Ag2HfWS6 (R3)

The starting structure is that of LiTaO3 (R3c), with O replaced by S and Li replaced by Ag and Ta replaced by equal parts of Hf and W in one ordered arrangement.

How was it computed?
PBE: plane-wave DFT (VASP), gave the structure
HSE06@PBE: hybrid DFT (GPAW), at the PBE geometry
MACE-MPA-0: machine-learned potential, relaxed for itself

Computing times, on virtual CPUs of a shared server
Method | k-points | One run
PBE (VASP) | 6×6×6 | not given
r2SCAN (VASP) | 6×6×6 | not given
HSE06@PBE (GPAW) | 3×3×3 | 2.6 min on 2 CPUs
MACE-MPA-0 | n/a | under 1 s on 1 CPU
One run is the wall time to compute the 10-atom cell from scratch, at fixed geometry with those k-points, plus any analysis of its bands, orbitals and charges, which differs between methods.

The HSE06@PBE k-mesh misses a band edge, which was reached by a step of 0.18 eV along the PBE bands. Spin-orbit coupling is left out of the properties listed below, though the crystal holds W. The formation energy's elemental references include the S8 molecule.

Where are the atoms?
The crystal is trigonal (R3). Its primitive cell in fractional coordinates:
a, b, c = 6.817, 6.817, 6.817 Å; α, β, γ = 56.44°, 56.44°, 56.44°
S 0.8638 0.607 0.2416
S 0.3767 0.7313 0.1284
S 0.7313 0.1284 0.3767
S 0.1284 0.3767 0.7313
S 0.2416 0.8638 0.607
S 0.607 0.2416 0.8638
Ag 0.2984 0.2984 0.2984
Ag 0.7121 0.7121 0.7121
Hf 0.0069 0.0069 0.0069
W 0.5102 0.5102 0.5102

Hf has 6 S at 2.43 to 2.71 Å; W has 6 S at 2.27 to 2.58 Å.

What does the calculation predict?
Method | Band gap (eV) | Formation energy (eV/atom) | Volume per atom (Å³)
PBE | 0.26 | −0.502 | 20.56
HSE06@PBE | 1.05 | n/a | n/a
MACE-MPA-0 | n/a | −0.494 | 20.11

What is known of its stability?
At 0 K, MACE-MPA-0 finds it unstable against strain.